Crystal record: Lu3Co11B4 (P6/mmm)

The starting structure is Materials Project mp-1188111.

VASP relaxed the atoms and the lattice in PBE, with PBE PAW potentials (B, Co, Lu_3), a 520 eV cutoff, Gaussian smearing of 0.1 eV and 6×6×3 k-points along the computed cell's own vectors. The spins are collinear and spin–orbit coupling is left out, so no moment has an orbital part. An atom's moment is the part within a sphere round it, so the atoms' moments needn't add up to the cell's. In a test, such moments on V to Ni lay typically 0.2 to 0.4 μB from measured ordered moments.

Computing times, on virtual CPUs of a shared server
Method | k-points | Work | Runs | Total CPU time
PBE (VASP) | 6×6×3 | 1 cell of 18 atoms, relaxed | 5 | 1.7 h
A total includes any relaxation, mostly from another method's geometry, and further runs for band edges, spin states, other properties or references, whose cells and meshes can differ.

The PBE formation energy is against the pure elements, each relaxed by the same method, and has no fitted corrections. In a test on known compounds, such values lay typically 0.05 eV per atom from measured enthalpies, and over 0.18 in one case of ten. It doesn't show whether the crystal is stable against other compounds.

The crystal is hexagonal (P6/mmm). Its 18-atom cell in JSON:
{"lattice_angstrom": [[4.9678, 0.0, 0.0], [-2.4839, 4.3022, 0.0], [0.0, 0.0, 9.7205]], "species": ["B", "B", "B", "B", "Co", "Co", "Co", "Co", "Co", "Co", "Co", "Co", "Co", "Co", "Co", "Lu", "Lu", "Lu"], "fractional": [[0.6667, 0.3333, 0.6505], [0.3333, 0.6667, 0.6505], [0.3333, 0.6667, 0.3495], [0.6667, 0.3333, 0.3495], [0.6667, 0.3333, 0.0], [0.3333, 0.6667, 0.0], [0.5, 0.5, 0.5], [0.5, 0.0, 0.5], [0.0, 0.5, 0.5], [0.5, 0.5, 0.7982], [0.5, 0.0, 0.7982], [0.0, 0.5, 0.7982], [0.5, 0.5, 0.2018], [0.5, 0.0, 0.2018], [0.0, 0.5, 0.2018], [0.0, 0.0, 0.0], [0.0, 0.0, 0.6581], [0.0, 0.0, 0.3419]]}

Spin moments in μB, in the same order of atoms:
PBE: −0.02 −0.02 −0.02 −0.02 1.58 1.58 0.12 0.12 0.12 0.66 0.66 0.66 0.66 0.66 0.66 −0.18 −0.10 −0.10

Property | Method and value
Net spin moment of the 18-atom cell | PBE gives 6.85 μB
Formation energy | PBE gives −0.402 eV/atom
Volume | PBE gives 11.54 Å³ per atom

In PBE the state given has parallel spins, and no gap or one of under 0.1 eV. Its spins started with sizes of 2.5 μB on Co. The crystal was first relaxed from a start with parallel spins, and two other patterns of signs were then tried at that geometry. Both ended with much the same moments as the first. An order that wasn't tried may lie lower. The relaxation kept the symmetry of the atoms and their starting spins. Any distortions of under 0.02 Å were then averaged out.